Relaxed structures: MgSc6HfO12

Biaxial strain was applied to MgSc6HfO12 in the (001) plane. Positive strain is tensile. Indices refer to the conventional cell of the ordered crystal (C2). The atoms and the rest of the lattice relaxed, so that the only stress is the imposed one.

MgSc6HfO12 (C2), -0.5% biaxial strain in the (001) plane, relaxed in PBE (VASP):
{"group": "C2", "cell": {"a": 11.649, "b": 9.117, "c": 5.824, "beta": 113.81}, "sites": [["Hf", "2a", 0, 0.7377, 0], ["Mg", "2b", 0, 0.2623, 0.5], ["O", "4c", 0.0982, 0.0904, 0.4087], ["O", "4c", 0.0995, 0.7614, 0.3953], ["O", "4c", 0.1013, 0.9025, 0.9104], ["O", "4c", 0.1184, 0.2324, 0.9364], ["O", "4c", 0.1379, 0.5776, 0.081], ["O", "4c", 0.1424, 0.4256, 0.577], ["Sc", "2a", 0, 0.1023, 0], ["Sc", "2b", 0, 0.9145, 0.5], ["Sc", "4c", 0.2058, 0.4106, 0.9419], ["Sc", "4c", 0.2126, 0.5911, 0.4573]]}

MgSc6HfO12 (C2), -1% biaxial strain in the (001) plane, relaxed in PBE (VASP):
{"group": "C2", "cell": {"a": 11.591, "b": 9.071, "c": 5.843, "beta": 113.34}, "sites": [["Hf", "2a", 0, 0.7372, 0], ["Mg", "2b", 0, 0.263, 0.5], ["O", "4c", 0.0979, 0.0911, 0.4069], ["O", "4c", 0.0992, 0.7614, 0.3927], ["O", "4c", 0.1012, 0.9025, 0.9087], ["O", "4c", 0.1187, 0.2321, 0.9345], ["O", "4c", 0.1381, 0.577, 0.0803], ["O", "4c", 0.1425, 0.4256, 0.5759], ["Sc", "2a", 0, 0.1023, 0], ["Sc", "2b", 0, 0.9146, 0.5], ["Sc", "4c", 0.2061, 0.4108, 0.9389], ["Sc", "4c", 0.2127, 0.5909, 0.4541]]}

MgSc6HfO12 (C2), -1.5% biaxial strain in the (001) plane, relaxed in PBE (VASP):
{"group": "C2", "cell": {"a": 11.533, "b": 9.025, "c": 5.862, "beta": 112.87}, "sites": [["Hf", "2a", 0, 0.7367, 0], ["Mg", "2b", 0, 0.2639, 0.5], ["O", "4c", 0.0976, 0.0919, 0.4052], ["O", "4c", 0.099, 0.7616, 0.3902], ["O", "4c", 0.101, 0.9023, 0.9068], ["O", "4c", 0.1196, 0.2316, 0.9338], ["O", "4c", 0.1383, 0.5762, 0.0803], ["O", "4c", 0.1425, 0.4257, 0.5754], ["Sc", "2a", 0, 0.1022, 0], ["Sc", "2b", 0, 0.9146, 0.5], ["Sc", "4c", 0.2065, 0.4111, 0.9365], ["Sc", "4c", 0.2129, 0.5908, 0.4516]]}

MgSc6HfO12 (C2), -1.5% biaxial strain in the (001) plane, other dimensions held, relaxed in PBE (VASP):
{"group": "C2", "cell": {"a": 11.532, "b": 9.025, "c": 5.787, "beta": 113.86}, "sites": [["Hf", "2a", 0, 0.7257, 0], ["Mg", "2b", 0, 0.2791, 0.5], ["O", "4c", 0.0879, 0.1045, 0.4075], ["O", "4c", 0.097, 0.8996, 0.9093], ["O", "4c", 0.1047, 0.7728, 0.4031], ["O", "4c", 0.1402, 0.5672, 0.1362], ["O", "4c", 0.1412, 0.4303, 0.6358], ["O", "4c", 0.1653, 0.2052, 0.0704], ["Sc", "2a", 0, 0.0926, 0], ["Sc", "2b", 0, 0.9209, 0.5], ["Sc", "4c", 0.2137, 0.4048, 0.0006], ["Sc", "4c", 0.223, 0.6064, 0.5344]]}
